Relaxed structures: Ag2HgSnSe2Te2

In Ag2HgSnSe2Te2, one Ag atom in 8 was replaced by Cd, Au or Pb. All runs used one cell of 32 atoms, in which the atoms and the lattice relaxed.

Cd substituting for Ag in Ag2HgSnSe2Te2 (C2), 1 in 8, relaxed in r2SCAN:
32
Lattice="2.7813 6.3195 -5.6498 -2.7802 6.3359 5.6686 13.9888 0.0012 -0.0069" pbc="T T T"
Cd 5.502 6.311 -4.081
Se 3.436 7.924 -3.571
Se 10.475 4.713 -3.544
Sn 8.39 3.337 -2.855
Sn 1.398 6.463 -2.827
Se 6.326 4.759 -2.073
Se 13.343 7.866 -2.084
Ag 4.254 3.134 -1.647
Ag 11.336 6.218 -1.549
Ag 4.311 9.385 -1.548
Te 9.222 1.682 -0.739
Te 2.264 4.828 -0.719
Te 9.281 7.946 -0.739
Te 2.214 11.085 -0.742
Hg 13.954 3.312 -0.16
Hg 13.917 9.527 0.026
Hg 7.023 6.488 0.085
Te 4.837 1.681 0.686
Te 11.727 11.145 0.742
Te 11.741 4.777 0.787
Te 4.725 7.952 0.777
Ag 9.683 3.079 1.618
Ag 2.695 6.24 1.638
Ag 9.711 9.406 1.587
Se 7.651 4.709 2.089
Se 0.678 7.88 2.103
Sn 12.588 6.52 2.826
Sn 5.603 3.328 2.863
Se 3.536 4.703 3.589
Se 10.503 7.866 3.576
Ag 8.426 6.266 4.061
Hg 4.295 6.336 5.66

Cd substituting for Ag in Ag2HgSnSe2Te2 (C2), 1 in 8, relaxed in PBEsol:
32
Lattice="2.7581 6.2631 -5.6145 -2.765 6.2776 5.6272 13.7909 -0.0077 -0.0566" pbc="T T T"
Cd 5.444 6.263 -4.085
Se 10.387 4.671 -3.541
Se 3.414 7.872 -3.526
Sn 8.291 3.288 -2.854
Sn 15.149 6.387 -2.857
Se 6.21 4.714 -2.083
Se 13.104 7.822 -2.132
Ag 4.18 3.125 -1.639
Ag 11.164 6.181 -1.579
Ag 4.258 9.338 -1.546
Te 9.104 1.629 -0.737
Te 2.222 4.758 -0.69
Te 9.148 7.844 -0.736
Te 2.175 10.96 -0.738
Hg 13.765 3.197 -0.143
Hg 6.907 6.362 0.042
Hg 13.71 9.398 -0.015
Hg 6.949 12.506 0.004
Te 4.77 1.672 0.633
Te 11.542 11.029 0.647
Te 11.567 4.729 0.696
Te 4.655 7.873 0.707
Ag 9.559 3.067 1.536
Ag 9.582 9.326 1.514
Ag 2.666 6.209 1.577
Se 7.575 4.67 2.048
Se 0.698 7.822 2.089
Sn 5.512 3.294 2.834
Sn 12.393 6.452 2.756
Se 3.437 4.702 3.524
Se 10.298 7.81 3.489
Ag 8.289 6.215 3.991

Au substituting for Ag in Ag2HgSnSe2Te2 (C2), 1 in 8, relaxed in r2SCAN:
32
Lattice="2.7334 6.2674 -5.5883 -2.735 6.2737 5.5945 13.9918 -0.0019 0.1092" pbc="T T T"
Au 5.754 5.736 -4.128
Se 3.513 7.643 -3.609
Se 10.392 4.694 -3.464
Sn 1.371 6.464 -2.791
Sn 8.345 3.325 -2.725
Se 13.327 7.867 -1.969
Se 6.3 4.685 -1.916
Ag 4.296 9.226 -1.701
Ag 4.214 3.059 -1.526
Ag 11.335 6.186 -1.514
Te 2.244 10.96 -0.814
Te 9.232 1.618 -0.699
Te 2.208 4.806 -0.706
Te 9.265 7.921 -0.707
Hg 6.948 0.164 0.092
Hg 6.993 6.504 0.133
Hg 0.012 3.235 0.165
Hg 13.935 9.537 0.172
Te 4.658 1.634 0.815
Te 4.702 7.98 0.779
Te 11.74 4.811 0.86
Te 11.696 11.072 0.866
Ag 9.698 3.052 1.617
Ag 2.745 6.19 1.639
Ag 9.673 9.297 1.663
Se 7.663 4.698 2.1
Se 0.681 7.83 2.074
Sn 5.604 3.334 2.846
Sn 12.595 6.498 2.92
Se 3.562 4.69 3.619
Se 10.568 7.87 3.675
Ag 8.576 6.175 4.073

Au substituting for Ag in Ag2HgSnSe2Te2 (C2), 1 in 8, relaxed in PBEsol:
32
Lattice="2.7417 6.2221 -5.5828 -2.7374 6.2371 5.6016 13.7503 0.0049 -0.0223" pbc="T T T"
Au 5.441 6.083 -4.096
Se 10.309 4.66 -3.52
Se 3.496 7.726 -3.525
Sn 8.231 3.295 -2.797
Sn 1.383 6.395 -2.785
Se 6.159 4.697 -2.08
Se 13.065 7.787 -2.081
Ag 4.211 3.05 -1.559
Ag 11.098 6.163 -1.575
Ag 4.234 9.256 -1.586
Te 9.093 1.623 -0.724
Te 2.223 4.726 -0.705
Te 9.107 7.843 -0.718
Te 2.227 10.915 -0.707
Hg 6.871 0.063 -0.003
Hg 0.007 3.158 0.028
Hg 6.866 6.317 0.007
Hg 13.725 9.394 0.011
Te 4.633 1.607 0.716
Te 11.539 4.737 0.71
Te 4.638 7.867 0.728
Te 11.522 10.978 0.717
Ag 9.543 3.059 1.547
Ag 2.663 6.163 1.564
Ag 9.542 9.279 1.557
Se 7.569 4.674 2.061
Se 0.697 7.78 2.098
Sn 5.504 3.287 2.789
Sn 12.375 6.406 2.796
Se 3.449 4.678 3.523
Se 10.315 7.794 3.524
Ag 8.336 6.175 4.012

Pb substituting for Ag in Ag2HgSnSe2Te2 (C2), 1 in 8, relaxed in r2SCAN:
32
Lattice="2.6411 6.3428 -5.6161 -2.8312 6.3782 5.5626 14.1501 -0.2102 0.1814" pbc="T T T"
Pb 5.15 6.281 -3.629
Se 3.011 8.345 -3.628
Se 10.501 4.556 -3.433
Sn 15.372 6.449 -2.702
Se 13.292 7.742 -1.903
Se 6.535 4.339 -1.814
Ag 4.168 3.069 -1.527
Ag 11.202 6.147 -1.465
Ag 4.196 9.303 -1.457
Te 2.228 4.964 -0.842
Te 2.141 11.215 -0.79
Te 9.209 7.913 -0.676
Te 9.363 1.393 -0.564
Hg 13.956 3.372 -0.228
Hg -0.104 9.638 -0.035
Hg 6.901 12.537 0.019
Hg 7.085 6.245 0.129
Te 4.828 1.526 0.743
Te 11.749 4.709 0.848
Te 4.786 7.792 0.768
Te 11.804 11.024 0.837
Ag 2.626 6.224 1.636
Ag 9.801 2.912 1.728
Ag 9.746 9.332 1.662
Se 0.642 7.939 2.003
Se 7.748 4.552 2.17
Sn 5.636 3.229 2.876
Sn 12.69 6.394 2.91
Sn 5.726 9.408 2.874
Se 3.537 4.622 3.527
Se 10.576 7.758 3.611
Ag 8.569 6.09 4.14

Pb substituting for Ag in Ag2HgSnSe2Te2 (C2), 1 in 8, relaxed in PBEsol:
32
Lattice="2.6217 6.2877 -5.5766 -2.809 6.3249 5.5265 13.9135 -0.2091 0.117" pbc="T T T"
Pb 5.038 6.214 -3.594
Se 2.983 8.326 -3.608
Se 10.396 4.538 -3.442
Sn 15.119 6.397 -2.75
Se 13.029 7.696 -1.954
Se 6.402 4.281 -1.806
Ag 4.086 3.028 -1.522
Ag 11.011 6.103 -1.485
Ag 4.152 9.222 -1.465
Te 2.224 4.918 -0.821
Te 2.151 11.114 -0.794
Te 9.069 7.842 -0.691
Te 9.22 1.361 -0.578
Hg 13.75 3.32 -0.268
Hg -0.074 9.547 -0.06
Hg 6.763 12.434 0.023
Hg 6.963 6.17 0.074
Te 4.707 1.504 0.709
Te 4.685 7.705 0.707
Te 11.534 4.656 0.766
Te 11.606 10.902 0.757
Ag 9.634 2.891 1.648
Ag 2.581 6.175 1.607
Ag 9.59 9.252 1.596
Se 0.657 7.88 1.98
Se 7.659 4.534 2.116
Sn 5.529 3.222 2.823
Sn 12.459 6.343 2.823
Sn 5.632 9.323 2.814
Se 3.422 4.617 3.49
Se 10.336 7.701 3.531
Ag 8.4 6.033 4.084
